Relaxed structures: ZrO2

The outermost plane of O on both faces of a (010) film of ZrO2 was replaced by S or Se. The film has 24 atoms in its cell. They relaxed, at the in-plane lattice that an earlier step gave it.

A (010) film of ZrO2, about 10 Å thick, relaxed in PBE:
24
Lattice="5.128 0 0 0 5.3239 0 0 0 22.533" pbc="T T F"
O 2.952 3.609 6.564
O 0.388 4.377 6.564
Zr 1.392 3.019 7.618
Zr 3.956 4.966 7.618
O 0.114 1.323 8.432
O 2.678 1.339 8.432
O 0.017 4.004 9.061
O 2.581 3.982 9.061
Zr 1.353 0.257 9.895
Zr 3.917 2.405 9.895
O 3.27 0.672 10.867
O 0.706 1.99 10.867
O 3.27 3.334 11.666
O 0.706 4.652 11.666
Zr 1.353 2.919 12.638
Zr 3.917 5.067 12.638
O 0.017 1.342 13.472
O 2.581 1.32 13.472
O 0.114 3.985 14.101
O 2.678 4 14.101
Zr 1.392 0.358 14.915
Zr 3.956 2.304 14.915
O 2.952 0.947 15.969
O 0.388 1.715 15.969

A (010) film of ZrO2, about 10 Å thick, with S for the outermost O, relaxed in PBE:
24
Lattice="5.128 0 0 0 5.3239 0 0 0 22.4049" pbc="T T F"
S 3.844 2.882 6.191
S 1.28 5.104 6.191
Zr 1.181 2.81 7.451
Zr 3.745 5.176 7.451
O 4.996 1.196 8.528
O 2.432 1.466 8.528
O 5.106 3.92 8.809
O 2.542 4.066 8.809
Zr 1.202 0.162 9.843
Zr 3.766 2.5 9.843
O 3.025 0.719 10.868
O 0.461 1.943 10.868
O 3.025 3.381 11.537
O 0.461 4.605 11.537
Zr 1.202 2.824 12.562
Zr 3.766 5.162 12.562
O 5.106 1.258 13.595
O 2.542 1.404 13.595
O 4.996 3.858 13.877
O 2.432 4.128 13.877
Zr 1.181 0.148 14.954
Zr 3.745 2.514 14.954
S 3.844 0.22 16.214
S 1.28 2.442 16.214

A (010) film of ZrO2, about 10 Å thick, with Se for the outermost O, relaxed in PBE:
24
Lattice="5.128 0 0 0 5.3239 0 0 0 22.4049" pbc="T T F"
Se 3.792 2.746 6.023
Se 1.228 5.24 6.023
Zr 1.198 2.74 7.431
Zr 3.762 5.246 7.431
O 5.014 1.192 8.558
O 2.45 1.47 8.558
O 5.119 3.903 8.761
O 2.555 4.083 8.761
Zr 1.222 0.131 9.845
Zr 3.786 2.531 9.845
O 3.01 0.734 10.892
O 0.445 1.928 10.892
O 3.01 3.396 11.513
O 0.445 4.589 11.513
Zr 1.222 2.793 12.56
Zr 3.786 5.193 12.56
O 5.119 1.241 13.644
O 2.555 1.421 13.644
O 5.014 3.854 13.847
O 2.45 4.132 13.847
Zr 1.198 0.078 14.974
Zr 3.762 2.584 14.974
Se 3.792 0.084 16.382
Se 1.228 2.578 16.382
